Trigonal Mo3Co3Al2 from first principles

The starting structure is that of Mo3Al (Pm-3n), with 1/2 of the Mo replaced by Co in one ordered arrangement.

How was it computed?
The geometry is from r2SCAN (our DFT code, 500 eV cutoff) under symmetry constraints. Values from the hybrid HSE06 (our DFT code) and PBEsol (our DFT code) follow a separate relaxation.

Computing times, on virtual CPUs of a shared AMD EPYC server
Method | k-points | One run
r2SCAN (our DFT code) | 8×8×8 | 91 s on 1 CPU
r2SCAN (VASP) | 8×8×8 | not given
PBEsol (our DFT code) | 8×8×8 | 55 s on 1 CPU
r2SCAN (our DFT code, second run) | 8×8×8 | 65 s on 1 CPU
HSE06 (our DFT code) | 7×7×7 | 2.1 min on 6 CPUs
RPA@r2SCAN (VASP) | n/a | not given
PBEsol+DMFT (w2dynamics) | 8×8×8 | not given
One run is the wall time to compute the 8-atom cell from scratch, at fixed geometry with those k-points, plus any analysis of its bands, orbitals and charges, which differs between methods. The RPA's time for a cell covers about twenty starts of its program, on the primitive cell and several k-meshes, which count as one run. DMFT's k-points and times are for primitive cells, which can have fewer atoms, and one run covers its bands and all the iterations of its loop.

The properties listed below are for a state with no moment on Co. HSE06 tends to make a metal's bands too wide and its moments too large, so a GGA is often nearer to measurement. The density of states is a broadened average over interpolated bands, and can be 20% or more from the value at the Fermi level itself.

Where are the atoms?
The crystal is trigonal (R32). Its primitive cell in JSON:
{"lattice_angstrom": [[3.4785, 2.0083, 2.5256], [-3.4785, 2.0083, 2.5256], [0.0, -4.0166, 2.5256]], "species": ["Al", "Al", "Co", "Co", "Co", "Mo", "Mo", "Mo"], "fractional": [[0.1997, 0.1997, 0.1997], [0.8003, 0.8003, 0.8003], [0.7029, 0.0, 0.2971], [0.0, 0.2971, 0.7029], [0.2971, 0.7029, 0.0], [0.7352, 0.5, 0.2648], [0.5, 0.2648, 0.7352], [0.2648, 0.7352, 0.5]]}

What does the calculation predict?
Property | r2SCAN | HSE06 | PBEsol
Formation energy (eV/atom) | 0.033 | 0.255 | −0.080
Volume per atom (Å³) | 13.23 | 13.03 | 13.09
Density of states at E_F (states/eV per atom) | 0.85 | 0.62 | 0.86

It has no band gap in r2SCAN, and the states at the Fermi level are mainly Co d and Mo d. It has none in HSE06 either. The force field EAM disagrees on the volume per atom, giving 14.80 Å³. Dynamical mean-field theory (PBEsol+DMFT in w2dynamics; U = 7.3 eV and J = 0.88 eV on Co d; U = 3.2 eV and J = 0.53 eV on Mo d) describes the paramagnet at 600 K. Such results depend on U and J. The paramagnet is a Fermi liquid. It has a mass enhancement of 1.3 and no large unscreened d moment.

What is known of its stability?
At 0 K, the machine-learned potential MACE-MPA-0 finds no imaginary vibration in a supercell of 64 atoms. In r2SCAN it is unstable against its elements. The RPA's numerical error is about 5 meV per atom in a crystal with a clear gap and 15 in one without, or at times three times that, so it doesn't resolve smaller differences. Its formation energies count from magnetic elements whose own energies can be 0.1 to 0.2 eV per atom off. In RPA@r2SCAN (VASP), at the r2SCAN geometry, this crystal's formation energy from the elements is 0.002 eV/atom.